Computed properties of InAu2Sb (Pmmm)

The starting structure is a calculated one from the Alexandria database (agm003191376).

We optimised the atoms and lattice with plane-wave PBEsol in VASP, keeping the symmetry. We then ran the hybrid HSE06 (VASP) on the result. For comparison we relaxed it with the machine-learned potential SevenNet-l3i5 and r2SCAN (GPAW).

Computing times, on virtual CPUs of a shared Intel Xeon server
Method | k-points | One run
PBEsol (VASP) | 9×9×6 | not given
r2SCAN (GPAW) | 9×9×6 | 2.2 min on 6 CPUs
OFR2 (VASP) | 9×9×6 | not given
HSE06 (VASP) | 10×10×6 | not given
SevenNet-l3i5 | n/a | under 1 s on 1 CPU
One run is the wall time to compute the 4-atom cell from scratch, at fixed geometry with those k-points, plus any analysis of its bands, orbitals and charges, which differs between methods. HSE06 (VASP) takes its exact exchange from every second k-point along each axis.

The relaxed crystal lies within 0.1 Å of the higher symmetry P4/mmm. In a test of crystals so near a higher symmetry, about one in twenty had stopped over 1 meV per atom short of its minimum. PBEsol: This metal's shear constants change too much with the k-mesh or smearing to give. The Fermi velocity is from interpolated bands, which at times puts it 10 to 20% too low. HSE06 tends to make a metal's bands too wide and its moments too large, so a GGA is often nearer to measurement. The density of states is a broadened average over interpolated bands, and can be 20% or more from the value at the Fermi level itself.

{"space_group": "Pmmm (No. 47)", "abc_angstrom": [3.931, 4.014, 5.677], "angles": [90, 90, 90], "sites": [["In", "1c", 0, 0, 0.5], ["Sb", "1f", 0.5, 0.5, 0], ["Au", "1a", 0, 0, 0], ["Au", "1h", 0.5, 0.5, 0.5]]}

Property | PBEsol | HSE06 | SevenNet-l3i5 | r2SCAN
Formation energy (eV/atom) | −0.099 | n/a | −0.116 | −0.132
Volume per atom (Å³) | 22.39 | n/a | 24.03 | 23.02
Bulk modulus (GPa) | 87 | n/a | 74 | n/a
Density of states at E_F (states/eV per atom) | 0.39 | 0.32 | n/a | 0.37
Highest phonon at Γ (cm⁻¹) | 136 | n/a | 118 | n/a
Mean Fermi velocity (10⁵ m/s) | 10.3 | 12.8 | n/a | 10.6

It has no band gap in PBEsol. It has none in HSE06 either. With 12×12×8 k-points in place of 9×9×6, PBEsol gives a density of states at E_F of 0.43 states/eV per atom. Local-orbital LDA in the program SIESTA disagrees on the formation energy, giving 0.022 eV/atom.

At 0 K, SevenNet-l3i5 finds no imaginary vibration in a supercell of 32 atoms.